Relaxed structures: GeSiO4

A uniaxial stress strained GeSiO4 along [001]. Positive strain is tensile. The atoms and the rest of the lattice relaxed, so that the only stress is the imposed one.

GeSiO4 (I-4), -1% uniaxial strain along [001], relaxed in PBEsol (VASP):
{"group": "I-4", "cell": {"a": 5.012, "c": 7.374}, "sites": [["Ge", "2c", 0, 0.5, 0.25], ["O", "8g", 0.1298, 0.2395, 0.1208], ["Si", "2a", 0, 0, 0]]}

GeSiO4 (I-4), +1% uniaxial strain along [001], relaxed in PBEsol (VASP):
{"group": "I-4", "cell": {"a": 4.971, "c": 7.523}, "sites": [["Ge", "2c", 0, 0.5, 0.25], ["O", "8g", 0.1298, 0.2401, 0.1204], ["Si", "2a", 0, 0, 0]]}

GeSiO4 (I-4), +2% uniaxial strain along [001], relaxed in PBEsol (VASP):
{"group": "I-4", "cell": {"a": 4.95, "c": 7.598}, "sites": [["Ge", "2c", 0, 0.5, 0.25], ["O", "8g", 0.1298, 0.2403, 0.1201], ["Si", "2a", 0, 0, 0]]}

GeSiO4 (I-4), +2% uniaxial strain along [001], other dimensions held, relaxed in PBEsol (VASP):
{"group": "I-4", "cell": {"a": 4.992, "c": 7.598}, "sites": [["Ge", "2c", 0, 0.5, 0.25], ["O", "8g", 0.1247, 0.2404, 0.1202], ["Si", "2a", 0, 0, 0]]}
